Relaxed structures: Cd2Zn4STe5

In Cd2Zn4STe5, one Zn atom in 8 (site 2 of 4) was replaced by Li or Al. All runs used one cell of 24 atoms, in which the atoms and the lattice relaxed.

Cd2Zn4STe5 (P1), relaxed in PBEsol (VASP):
24
Lattice="-2.4877 4.3159 7.0491 2.4883 4.3161 -7.0489 -11.1999 -2.1589 -0.0013" pbc="T T T"
Zn -3.596 2.158 -5.219
Cd -0.157 4.316 -5.179
Te -4.922 4.316 -4.426
Te -8.657 2.157 -4.35
Cd -1.246 2.157 -1.952
Cd -1.245 6.473 -1.952
Zn -5.05 4.317 -1.809
Zn -8.63 2.157 -1.71
Te -9.872 -0.001 -0.871
Te -2.615 -0.001 -0.913
Te -9.871 4.315 -0.871
Te -2.614 4.315 -0.913
Te -6.181 2.158 -0.828
Te -6.181 6.474 -0.828
Zn -9.921 -0.001 1.767
Zn -6.084 2.158 1.83
Zn -9.921 4.315 1.767
Cd -2.645 4.316 1.87
S -3.863 2.158 2.57
Te -7.41 4.316 2.623
S -3.862 6.474 2.57
Te -11.145 2.157 2.699
Zn -7.538 4.316 5.24
Zn -11.118 2.157 5.339

Cd2Zn4STe5 (P1), relaxed in WC (SIESTA):
24
Lattice="-2.5056 4.3462 7.1042 2.5062 4.3463 -7.104 -11.2492 -2.174 0.0097" pbc="T T T"
Zn -3.585 2.171 -5.241
Cd -0.161 4.346 -5.214
Te -4.938 4.345 -4.462
Te -8.703 2.173 -4.37
Cd -1.266 2.173 -1.981
Cd -1.266 6.52 -1.981
Zn -5.062 4.347 -1.824
Zn -8.674 2.172 -1.71
Te -9.933 -0.001 -0.873
Te -2.608 0 -0.908
Te -9.933 4.346 -0.873
Te -2.608 4.346 -0.908
Te -6.201 2.173 -0.821
Te -6.2 6.52 -0.821
Zn -9.986 0 1.783
Zn -9.986 4.346 1.783
Zn -6.09 2.171 1.863
Cd -2.667 4.346 1.891
S -3.855 2.173 2.596
Te -7.444 4.345 2.642
S -3.855 6.519 2.596
Te -11.209 2.173 2.734
Zn -7.568 4.347 5.28
Zn -11.18 2.172 5.395

Li substituting for Zn (site 2 of 4) in Cd2Zn4STe5 (P1), 1 in 8, relaxed in PBEsol (VASP):
24
Lattice="-2.5034 4.2563 7.055 2.5107 4.2838 -7.0693 -11.2796 -2.1444 0.0049" pbc="T T T"
Zn -3.611 2.152 -5.225
Cd -0.146 4.26 -5.177
Te -4.901 4.287 -4.452
Te -8.759 2.14 -4.353
Cd -1.214 2.136 -1.993
Cd -1.223 6.406 -1.963
Zn -5.044 4.267 -1.857
Zn -8.717 2.082 -1.75
Te -9.978 -0.006 -0.852
Te -2.658 0.013 -0.912
Te -9.935 4.266 -0.856
Te -2.631 4.265 -0.897
Te -6.249 2.147 -0.838
Te -6.245 6.398 -0.85
Li -9.938 -0.032 1.801
Zn -6.084 2.12 1.848
Zn -10.046 4.258 1.806
Cd -2.608 4.277 1.898
S -3.903 6.383 2.549
S -3.869 2.145 2.58
Te -7.489 4.262 2.602
Te -11.231 2.108 2.712
Zn -7.592 4.257 5.223
Zn -11.22 2.155 5.315

Li substituting for Zn (site 2 of 4) in Cd2Zn4STe5 (P1), 1 in 8, relaxed in WC (SIESTA):
24
Lattice="-2.5414 4.2734 7.1375 2.5481 4.2802 -7.1396 -11.3583 -2.1469 0.0342" pbc="T T T"
Zn -3.597 2.148 -5.256
Cd -0.14 4.261 -5.227
Te -4.916 4.286 -4.474
Te -8.824 2.154 -4.367
Cd -1.232 2.137 -2.028
Cd -1.228 6.414 -1.984
Zn -5.069 4.27 -1.861
Zn -8.788 2.079 -1.744
Te -2.666 0.007 -0.907
Te -2.635 4.27 -0.882
Te -10.078 -0.006 -0.82
Te -6.296 2.147 -0.813
Te -10.016 4.274 -0.825
Te -6.29 6.403 -0.821
Li -9.999 -0.027 1.838
Zn -6.108 2.131 1.896
Zn -10.14 4.273 1.856
Cd -2.628 4.282 1.928
S -3.879 2.151 2.628
S -3.911 6.393 2.596
Te -7.552 4.273 2.65
Te -11.323 2.1 2.779
Zn -7.659 4.272 5.29
Zn -11.328 2.182 5.399

Al substituting for Zn (site 2 of 4) in Cd2Zn4STe5 (P1), 1 in 8, relaxed in PBEsol (VASP):
24
Lattice="-2.5136 4.3564 7.0696 2.5172 4.3616 -7.0715 -11.2544 -2.1842 0.0238" pbc="T T T"
Cd -0.217 4.363 -5.17
Te -8.702 2.146 -4.352
Te -4.92 4.355 -4.432
Cd -1.263 6.535 -1.957
Cd -1.287 2.177 -1.944
Zn -5.059 4.359 -1.778
Zn -8.645 2.214 -1.685
Te -9.896 0 -0.88
Te -2.596 -0.008 -0.887
Te -9.917 4.36 -0.866
Te -2.609 4.363 -0.9
Te -6.189 2.174 -0.831
Te -6.187 6.545 -0.83
Al -9.991 -0.008 1.801
Zn -6.117 2.202 1.828
Zn -9.92 4.356 1.77
Zn -6.101 6.505 1.832
Cd -2.74 4.348 1.898
S -3.91 2.172 2.588
Te -7.433 4.358 2.649
S -3.893 6.538 2.596
Te -11.219 2.206 2.711
Zn -7.547 4.357 5.278
Zn -11.159 2.142 5.381

Al substituting for Zn (site 2 of 4) in Cd2Zn4STe5 (P1), 1 in 8, relaxed in WC (SIESTA):
24
Lattice="-2.529 4.3883 7.118 2.544 4.4004 -7.1201 -11.3201 -2.2166 0.0351" pbc="T T T"
Cd -0.232 4.392 -5.18
Te -4.914 4.389 -4.457
Te -8.765 2.15 -4.374
Cd -1.306 2.181 -1.97
Cd -1.286 6.582 -1.986
Zn -5.057 4.388 -1.783
Zn -8.698 2.227 -1.692
Te -9.963 -0.006 -0.895
Te -2.588 -0.013 -0.869
Te -9.986 4.393 -0.874
Te -2.589 4.389 -0.885
Te -6.215 2.189 -0.83
Te -6.206 6.591 -0.828
Al -10.046 -0.031 1.817
Zn -9.992 4.38 1.786
Zn -6.134 2.216 1.856
Cd -2.766 4.378 1.928
Zn -6.118 6.547 1.86
S -3.912 2.189 2.611
S -3.896 6.579 2.621
Te -11.291 2.209 2.728
Te -7.476 4.386 2.669
Zn -7.57 4.383 5.322
Zn -11.23 2.15 5.415
